Relaxed structures: IrAl3

The amount of Pb in IrAl3 was varied, by putting it in place of one Al atom (3-fold site) in cells of 72, 32 and 8 atoms. In each cell the atoms and the lattice relaxed.

IrAl3 (P63/mmc), relaxed in PBEsol (our DFT code):
{"group": "P6_3/mmc", "cell": {"a": 4.268, "c": 7.736}, "sites": [["Al", "2b", 0, 0, 0.25], ["Al", "4f", "1/3", "2/3", 0.5792], ["Ir", "2c", "1/3", "2/3", 0.25]]}

IrAl3 (P63/mmc), relaxed in vdW-DF-C09 (SIESTA):
{"group": "P6_3/mmc", "cell": {"a": 4.286, "c": 7.775}, "sites": [["Al", "2b", 0, 0, 0.25], ["Al", "4f", "1/3", "2/3", 0.5793], ["Ir", "2c", "1/3", "2/3", 0.25]]}

Pb substituting for Al (3-fold site) in IrAl3 (P63/mmc), 1.85% Pb, relaxed in PBEsol (our DFT code):
{"group": "R3m", "cell": {"a": 12.884, "c": 23.184}, "sites": [["Al", "3a", 0, 0, 0.2386], ["Al", "3a", 0, 0, 0.4127], ["Al", "3a", 0, 0, 0.5577], ["Al", "3a", 0, 0, 0.733], ["Al", "3a", 0, 0, 0.915], ["Al", "9b", 0.0808, 0.1617, 0.6427], ["Al", "9b", 0.0933, 0.5466, 0.1945], ["Al", "9b", 0.0997, 0.5499, 0.5278], ["Al", "9b", 0.0998, 0.5499, 0.8608], ["Al", "9b", 0.1027, 0.2054, 0.3066], ["Al", "9b", 0.1076, 0.2152, 0.9756], ["Al", "9b", 0.1995, 0.0998, 0.8066], ["Al", "9b", 0.2022, 0.4044, 0.6868], ["Al", "9b", 0.2081, 0.104, 0.1382], ["Al", "9b", 0.2112, 0.4224, 0.3604], ["Al", "9b", 0.2128, 0.1064, 0.4742], ["Al", "9b", 0.2182, 0.4365, 0.0273], ["Al", "18c", 0.0005, 0.3361, 0.2572], ["Al", "18c", 0.0027, 0.3342, 0.423], ["Ir", "9b", 0.0955, 0.5478, 0.7531], ["Ir", "9b", 0.1102, 0.2204, 0.4168], ["Ir", "9b", 0.1102, 0.2204, 0.7509], ["Ir", "9b", 0.218, 0.109, 0.9146], ["Ir", "9b", 0.2211, 0.1105, 0.2501], ["Ir", "9b", 0.2216, 0.4432, 0.25], ["Pb", "3a", 0, 0, 0.0514]]}

Pb substituting for Al (3-fold site) in IrAl3 (P63/mmc), 1.85% Pb, relaxed in r2SCAN (our DFT code):
{"group": "R3m", "cell": {"a": 12.896, "c": 23.227}, "sites": [["Al", "3a", 0, 0, 0.2443], ["Al", "3a", 0, 0, 0.4253], ["Al", "3a", 0, 0, 0.5495], ["Al", "3a", 0, 0, 0.7347], ["Al", "3a", 0, 0, 0.9208], ["Al", "9b", 0.0756, 0.1512, 0.6422], ["Al", "9b", 0.0957, 0.5479, 0.1954], ["Al", "9b", 0.1052, 0.5526, 0.8608], ["Al", "9b", 0.106, 0.553, 0.5279], ["Al", "9b", 0.1063, 0.2127, 0.3065], ["Al", "9b", 0.1106, 0.2212, 0.9757], ["Al", "9b", 0.203, 0.4059, 0.6862], ["Al", "9b", 0.2059, 0.1029, 0.806], ["Al", "9b", 0.2123, 0.1062, 0.1379], ["Al", "9b", 0.2132, 0.4265, 0.3612], ["Al", "9b", 0.2162, 0.1081, 0.4753], ["Al", "9b", 0.2221, 0.1111, 0.3621], ["Al", "18c", 0.0017, 0.3339, 0.4211], ["Al", "18c", 0.0027, 0.3336, 0.5884], ["Ir", "9b", 0.0951, 0.5475, 0.7531], ["Ir", "9b", 0.1082, 0.5541, 0.0833], ["Ir", "9b", 0.1111, 0.5555, 0.4172], ["Ir", "9b", 0.2189, 0.1094, 0.914], ["Ir", "9b", 0.22, 0.44, 0.2505], ["Ir", "9b", 0.222, 0.111, 0.2506], ["Pb", "3a", 0, 0, 0.0504]]}

Pb substituting for Al (3-fold site) in IrAl3 (P63/mmc), 1.85% Pb, relaxed in HSE06 (our DFT code):
{"group": "R3m", "cell": {"a": 12.874, "c": 23.171}, "sites": [["Al", "3a", 0, 0, 0.2407], ["Al", "3a", 0, 0, 0.4131], ["Al", "3a", 0, 0, 0.5615], ["Al", "3a", 0, 0, 0.7335], ["Al", "3a", 0, 0, 0.9176], ["Al", "9b", 0.0809, 0.1617, 0.6435], ["Al", "9b", 0.0952, 0.5476, 0.1947], ["Al", "9b", 0.1017, 0.5509, 0.8605], ["Al", "9b", 0.1022, 0.5511, 0.5279], ["Al", "9b", 0.104, 0.2081, 0.3064], ["Al", "9b", 0.1083, 0.2166, 0.9755], ["Al", "9b", 0.2008, 0.1004, 0.8067], ["Al", "9b", 0.2032, 0.4063, 0.6869], ["Al", "9b", 0.2101, 0.1051, 0.1382], ["Al", "9b", 0.2117, 0.4233, 0.3609], ["Al", "9b", 0.2145, 0.1073, 0.4742], ["Al", "9b", 0.219, 0.4379, 0.0273], ["Al", "18c", 0.0003, 0.3358, 0.2554], ["Al", "18c", 0.0024, 0.3338, 0.4225], ["Ir", "9b", 0.0948, 0.5474, 0.7528], ["Ir", "9b", 0.1102, 0.2205, 0.4168], ["Ir", "9b", 0.1109, 0.2218, 0.7508], ["Ir", "9b", 0.219, 0.1095, 0.9146], ["Ir", "9b", 0.2212, 0.4423, 0.2503], ["Ir", "9b", 0.2214, 0.1107, 0.2501], ["Pb", "3a", 0, 0, 0.0518]]}

Pb substituting for Al (3-fold site) in IrAl3 (P63/mmc), 1.85% Pb, relaxed in HISS (our DFT code):
{"group": "R3m", "cell": {"a": 12.823, "c": 23.088}, "sites": [["Al", "3a", 0, 0, 0.2418], ["Al", "3a", 0, 0, 0.4136], ["Al", "3a", 0, 0, 0.5637], ["Al", "3a", 0, 0, 0.7331], ["Al", "3a", 0, 0, 0.919], ["Al", "9b", 0.0825, 0.165, 0.6434], ["Al", "9b", 0.0963, 0.5481, 0.1948], ["Al", "9b", 0.1027, 0.5513, 0.8604], ["Al", "9b", 0.1037, 0.5519, 0.5279], ["Al", "9b", 0.1049, 0.2098, 0.3063], ["Al", "9b", 0.1088, 0.2175, 0.9753], ["Al", "9b", 0.2018, 0.1009, 0.8067], ["Al", "9b", 0.2045, 0.409, 0.6873], ["Al", "9b", 0.2111, 0.1056, 0.1383], ["Al", "9b", 0.2125, 0.4249, 0.3611], ["Al", "9b", 0.2151, 0.1076, 0.4742], ["Al", "9b", 0.2195, 0.4389, 0.0274], ["Al", "18c", 0.0001, 0.3356, 0.2548], ["Al", "18c", 0.0022, 0.3335, 0.4221], ["Ir", "9b", 0.0952, 0.5476, 0.7526], ["Ir", "9b", 0.1104, 0.2208, 0.4169], ["Ir", "9b", 0.1109, 0.5554, 0.4174], ["Ir", "9b", 0.2198, 0.1099, 0.9147], ["Ir", "9b", 0.2208, 0.4415, 0.2503], ["Ir", "9b", 0.2217, 0.1108, 0.2501], ["Pb", "3a", 0, 0, 0.052]]}

Pb substituting for Al (3-fold site) in IrAl3 (P63/mmc), 4.17% Pb, relaxed in PBEsol (our DFT code):
{"group": "P3", "cell": {"a": 8.683, "c": 7.71}, "sites": [["Al", "1a", 0, 0, 0.5696], ["Al", "1a", 0, 0, 0.9077], ["Al", "1b", "1/3", "2/3", 0.0962], ["Al", "1b", "1/3", "2/3", 0.4293], ["Al", "1c", "2/3", "1/3", 0.2172], ["Al", "3d", 0.0323, 0.478, 0.9277], ["Al", "3d", 0.1391, 0.8053, 0.7397], ["Al", "3d", 0.1547, 0.3308, 0.2517], ["Al", "3d", 0.3216, 0.1839, 0.0679], ["Al", "3d", 0.3376, 0.1764, 0.4144], ["Al", "3d", 0.4877, 0.0032, 0.5777], ["Ir", "1a", 0, 0, 0.2415], ["Ir", "1b", "1/3", "2/3", 0.757], ["Ir", "3d", 0.0057, 0.5127, 0.2498], ["Ir", "3d", 0.31, 0.1274, 0.7401], ["Pb", "1c", "2/3", "1/3", 0.83]]}

Pb substituting for Al (3-fold site) in IrAl3 (P63/mmc), 4.17% Pb, relaxed in r2SCAN (our DFT code):
{"group": "P3", "cell": {"a": 8.666, "c": 7.73}, "sites": [["Al", "1a", 0, 0, 0.571], ["Al", "1a", 0, 0, 0.908], ["Al", "1b", "1/3", "2/3", 0.0964], ["Al", "1b", "1/3", "2/3", 0.4293], ["Al", "1c", "2/3", "1/3", 0.2171], ["Al", "3d", 0.0299, 0.4883, 0.9246], ["Al", "3d", 0.1467, 0.8134, 0.7396], ["Al", "3d", 0.1609, 0.3312, 0.2505], ["Al", "3d", 0.3242, 0.1749, 0.0705], ["Al", "3d", 0.338, 0.172, 0.4129], ["Al", "3d", 0.4959, 0.0079, 0.5789], ["Ir", "1a", 0, 0, 0.2425], ["Ir", "1b", "1/3", "2/3", 0.7572], ["Ir", "3d", 0.0056, 0.5068, 0.2492], ["Ir", "3d", 0.3123, 0.1354, 0.7392], ["Pb", "1c", "2/3", "1/3", 0.8376]]}

Pb substituting for Al (3-fold site) in IrAl3 (P63/mmc), 4.17% Pb, relaxed in HSE06 (our DFT code):
{"group": "P3", "cell": {"a": 8.661, "c": 7.705}, "sites": [["Al", "1a", 0, 0, 0.5705], ["Al", "1a", 0, 0, 0.9079], ["Al", "1b", "1/3", "2/3", 0.0967], ["Al", "1b", "1/3", "2/3", 0.4298], ["Al", "1c", "2/3", "1/3", 0.2152], ["Al", "3d", 0.0312, 0.4836, 0.926], ["Al", "3d", 0.1433, 0.8102, 0.7394], ["Al", "3d", 0.1582, 0.3309, 0.2514], ["Al", "3d", 0.3226, 0.1783, 0.0694], ["Al", "3d", 0.3381, 0.1737, 0.4135], ["Al", "3d", 0.4934, 0.0072, 0.5782], ["Ir", "1a", 0, 0, 0.2425], ["Ir", "1b", "1/3", "2/3", 0.7577], ["Ir", "3d", 0.0064, 0.5099, 0.2492], ["Ir", "3d", 0.3116, 0.1317, 0.7398], ["Pb", "1c", "2/3", "1/3", 0.8344]]}

Pb substituting for Al (3-fold site) in IrAl3 (P63/mmc), 4.17% Pb, relaxed in HISS (our DFT code):
{"group": "P3", "cell": {"a": 8.613, "c": 7.69}, "sites": [["Al", "1a", 0, 0, 0.5696], ["Al", "1a", 0, 0, 0.903], ["Al", "1b", "1/3", "2/3", 0.7845], ["Al", "1c", "2/3", "1/3", 0.0924], ["Al", "1c", "2/3", "1/3", 0.4294], ["Al", "3d", 0.0048, 0.4999, 0.5873], ["Al", "3d", 0.1267, 0.8231, 0.0749], ["Al", "3d", 0.1652, 0.8214, 0.4212], ["Al", "3d", 0.3335, 0.1494, 0.2615], ["Al", "3d", 0.3352, 0.1722, 0.7487], ["Al", "3d", 0.4927, 0.0099, 0.9296], ["Ir", "1a", 0, 0, 0.242], ["Ir", "1c", "2/3", "1/3", 0.7576], ["Ir", "3d", 0.1599, 0.3276, 0.751], ["Ir", "3d", 0.4913, 0.4719, 0.2605], ["Pb", "1b", "1/3", "2/3", 0.1625]]}

Pb substituting for Al (3-fold site) in IrAl3 (P63/mmc), 16.7% Pb, relaxed in PBEsol (our DFT code):
8
Lattice="4.4809 0 0 -2.2405 3.8806 0 0 0 7.714" pbc="T T T"
Al 2.263 1.279 0.565
Ir 0.023 2.573 1.769
Pb -2.218 3.867 2.269
Al 2.263 1.279 3.316
Al 0.023 2.573 4.408
Al -2.218 3.867 5.626
Ir 2.263 1.279 5.773
Al 0.023 2.573 7.02

Pb substituting for Al (3-fold site) in IrAl3 (P63/mmc), 16.7% Pb, relaxed in LDA (GPAW):
8
Lattice="4.4458 0 0 -2.2229 3.8501 0 0 0 7.6633" pbc="T T T"
Al 2.245 1.269 0.561
Ir 0.022 2.553 1.757
Pb -2.2 3.836 2.257
Al 2.245 1.269 3.292
Al 0.022 2.553 4.382
Al -2.2 3.836 5.586
Ir 2.245 1.269 5.734
Al 0.022 2.553 6.973

Pb substituting for Al (3-fold site) in IrAl3 (P63/mmc), 16.7% Pb, relaxed in r2SCAN (our DFT code):
8
Lattice="4.4794 0 0 -2.2397 3.8793 0 0 0 7.731" pbc="T T T"
Al 2.262 1.279 0.565
Ir 0.023 2.572 1.758
Pb -2.217 3.865 2.316
Al 2.262 1.279 3.329
Al 0.023 2.572 4.42
Al -2.217 3.865 5.607
Ir 2.262 1.279 5.786
Al 0.023 2.572 7.03

Pb substituting for Al (3-fold site) in IrAl3 (P63/mmc), 16.7% Pb, relaxed in HSE06 (our DFT code):
8
Lattice="4.4743 0 0 -2.2372 3.8749 0 0 0 7.7127" pbc="T T T"
Al 2.26 1.278 0.555
Ir 0.023 2.569 1.775
Pb -2.215 3.861 2.261
Al 2.26 1.278 3.318
Al 0.023 2.569 4.413
Al -2.215 3.861 5.624
Ir 2.26 1.278 5.766
Al 0.023 2.569 7.026

Pb substituting for Al (3-fold site) in IrAl3 (P63/mmc), 16.7% Pb, relaxed in HISS (our DFT code):
8
Lattice="4.4511 0 0 -2.2255 3.8548 0 0 0 7.6906" pbc="T T T"
Al 2.248 1.271 0.55
Ir 0.022 2.556 1.772
Pb -2.203 3.841 2.264
Al 2.248 1.271 3.308
Al 0.022 2.556 4.404
Al -2.203 3.841 5.602
Ir 2.248 1.271 5.746
Al 0.022 2.556 7.005

Pb substituting for Al (3-fold site) in IrAl3 (P63/mmc), 16.7% Pb, relaxed in vdW-DF-C09 (SIESTA):
8
Lattice="4.5079 0 0 -2.2539 3.9039 0 0 0 7.7522" pbc="T T T"
Al 2.277 1.287 0.576
Ir 0.023 2.589 1.768
Pb -2.231 3.89 2.305
Al 2.277 1.287 3.327
Al 0.023 2.589 4.421
Al -2.231 3.89 5.652
Ir 2.277 1.287 5.8
Al 0.023 2.589 7.047
